Tetragonal CaSc2Au3 from first principles

CaSc2Au3 was modelled from CaSc2Pt3 (P4/mmm) by replacing Pt by Ni, then replacing Ni by Au.

The geometry is from r2SCAN (our DFT code, 500 eV cutoff) under symmetry constraints. Values from the hybrid HSE06 (our DFT code), PBEsol (our DFT code) and the machine-learned potential SevenNet-l3i5 follow a separate relaxation.

Computing times, on virtual CPUs of a shared AMD EPYC server
Method | k-points | One run
r2SCAN (our DFT code) | 11×11×4 | 43 s on 1 CPU
r2SCAN (VASP) | 11×11×4 | not given
PBEsol (our DFT code) | 11×11×4 | 31 s on 1 CPU
r2SCAN+rVV10 (our DFT code) | 11×11×4 | 33 s on 1 CPU
TM (VASP) | 11×11×4 | not given
HSE06 (our DFT code) | 9×9×3 | 34 s on 4 CPUs
SevenNet-l3i5 | n/a | under 1 s on 1 CPU
One run is the wall time to compute the 6-atom cell from scratch, at fixed geometry with those k-points, plus any analysis of its bands, orbitals and charges, which differs between methods.

HSE06 tends to make a metal's bands too wide and its moments too large, so a GGA is often nearer to measurement. The density of states is a broadened average over interpolated bands, and can be 20% or more from the value at the Fermi level itself.

Property | r2SCAN | HSE06 | PBEsol | SevenNet-l3i5
Formation energy (eV/atom) | −0.864 | −0.813 | −0.811 | −0.828
Volume per atom (Å³) | 20.65 | 20.94 | 20.15 | 21.22
Bulk modulus (GPa) | n/a | 84 | 91 | 82
Density of states at E_F (states/eV per atom) | 0.63 | 0.48 | 0.68 | n/a
Shear modulus (GPa) | n/a | n/a | 36 | 24
Debye temperature from elasticity (K) | n/a | n/a | 233 | 194
Highest phonon at Γ (cm⁻¹) | 232 | n/a | 233 | 214

It has no band gap in r2SCAN. It has none in HSE06 either.

At 0 K, r2SCAN finds no imaginary vibration at the zone centre, though SevenNet-l3i5 finds a vibration that is very soft or unstable.

data_CaSc2Au3
_symmetry_space_group_name_H-M 'P4/mmm'
_symmetry_Int_Tables_number 123
_cell_length_a 3.438
_cell_length_b 3.438
_cell_length_c 10.485
_cell_angle_alpha 90
_cell_angle_beta 90
_cell_angle_gamma 90
loop_
_atom_site_label
_atom_site_fract_x
_atom_site_fract_y
_atom_site_fract_z
Ca1 0 0 0
Sc1 0 0 0.3388
Au1 0.5 0.5 0.5
Au2 0.5 0.5 0.1979